Cu4Zn2SnGeSe8 (Amm2)

Cu4Zn2SnGeSe8 was built from Cu2ZnSnSe4 (I-42m) by replacing 50% of the Sn by Ge in an ordered pattern.

Structure relaxed by r2SCAN in the program VASP. Also run on that structure: the hybrid HSE06 (VASP). Relaxed separately: PBEsol (VASP) and the machine-learned potential MACE-MPA-0.

Computing times, on virtual CPUs of a shared Intel Xeon server
Method | k-points | One run
r2SCAN (VASP) | 4×4×3 | 4.1 min on 8 CPUs
PBEsol (VASP) | 4×4×3 | 4.9 min on 2 CPUs
LAK (VASP) | 4×4×3 | 8.8 min on 4 CPUs
HSE06 (VASP) | 2×2×2 | 3.4 min on 16 CPUs
HSE12 (VASP) | 2×2×2 | 3.4 min on 16 CPUs
MACE-MPA-0 | n/a | under 1 s on 1 CPU
One run is the wall time to compute the 16-atom cell from scratch, at fixed geometry with those k-points, plus any analysis of its bands, orbitals and charges, which differs between methods.

Optical values are for the mean permittivity over polarisations, from direct transitions, broadened by 0.1 eV or more, and lack excitons, local fields and phonons. They have a k-mesh of their own (6×6×4), which can leave them a few per cent off. In tests on known crystals, the index and extinction at 193 nm were typically 0.1 off, and at times 0.6.

Property | Method and value
Band gap (eV) | r2SCAN gives 0.00, HSE06 gives 0.70, PBEsol gives 0.00
Formation energy (eV/atom) | r2SCAN gives −0.451, PBEsol gives −0.347, MACE-MPA-0 gives −0.383
Volume per atom (Å³) | r2SCAN gives 22.47, PBEsol gives 22.10, MACE-MPA-0 gives 23.25
Reflectance at 589 nm (%) | r2SCAN gives 24.8, PBEsol gives 29.0
Refractive index at 589 nm | r2SCAN gives 2.79, PBEsol gives 3.14
Extinction coefficient at 193 nm | r2SCAN gives 1.88, PBEsol gives 2.15

It has no band gap in r2SCAN. The hybrid HSE12 in the program VASP disagrees on the band gap, giving 1.03 eV.

At 0 K, MACE-MPA-0 finds no imaginary vibration at the zone centre. Its r2SCAN energy of mixing from Cu2ZnSnSe4 and Cu2ZnGeSe4 in the I-42m structure is +4 meV/atom.

Orthorhombic, Amm2 (No. 38), with a = 7.977 Å, b = 7.970 Å, c = 11.309 Å
Cu 8f (0.245, 0.253, 0.2501)
Zn 2a (0, 0, 0.0003), 2b (1/2, 0, 0.4995)
Se 4d (0, 0.246, 0.3735), 4e (1/2, 0.242, 0.3631), 4c (0.245, 0, 0.6289), 4c (0.241, 0, 0.1345)
Ge 2a (0, 0, 0.5007)
Sn 2b (1/2, 0, 0.9994)

Zn has 4 Se at 2.45 to 2.50 Å; Cu has 4 Se at 2.40 to 2.41 Å; Sn has 4 Se at 2.57 Å.